Y4Hf2ZrO12 (P1)

This crystal was derived from Y4Zr3O12 (P-1) by replacing 66.7% of the Zr by Hf in an ordered pattern.

Method
We optimised the atoms and lattice with plane-wave r2SCAN in VASP. We then ran the hybrid HSE06 (Quantum ESPRESSO) on the result. For comparison we relaxed it with PBEsol (VASP).

Computing times, on virtual CPUs of a shared Intel Xeon server
Method | k-points | One run
r2SCAN (VASP) | 4×4×4 | not given
PBEsol (VASP) | 4×4×4 | not given
r2SCAN-L (VASP) | 4×4×4 | not given
r2SCAN+rVV10 (VASP) | 4×4×4 | not given
r2SCANh (VASP) | 2×2×2 | not given
HSE06 (Quantum ESPRESSO) | 2×2×2 | 17 min on 16 CPUs
One run is the wall time to compute the 19-atom cell from scratch, at fixed geometry with those k-points, plus any analysis of its bands, orbitals and charges, which differs between methods.

Structure
Triclinic, P1 (No. 1), with a = 6.299 Å, b = 6.344 Å, c = 6.534 Å, α = 99.8°, β = 98.3°, γ = 99.7°
O (0.019, 0.683, 0.878), (0.982, 0.322, 0.118), (0.080, 0.910, 0.300), (0.921, 0.086, 0.699), (0.171, 0.429, 0.573), (0.832, 0.570, 0.424), (0.313, 0.067, 0.943), (0.688, 0.935, 0.058), (0.408, 0.810, 0.564), (0.590, 0.189, 0.435), (0.412, 0.584, 0.181), (0.585, 0.417, 0.821)
Y (0.301, 0.134, 0.610), (0.697, 0.865, 0.390), (0.387, 0.701, 0.867), (0.613, 0.301, 0.134)
Hf (0.001, 0.001, 0.001), (0.152, 0.602, 0.332)
Zr (0.849, 0.398, 0.671)

Stability
At 0 K, the machine-learned potential SevenNet-l3i5+D3(BJ) finds no imaginary vibration at the zone centre.

Properties
Property | r2SCAN | HSE06 | PBEsol
Band gap (eV) | 4.98 | 5.82 | 4.39
Formation energy (eV/atom) | −3.951 | n/a | −3.708
Volume per atom (Å³) | 13.13 | n/a | 12.92

In r2SCAN the gap is indirect; the valence edge is mainly O p; the conduction edge is mainly Zr d and Y d.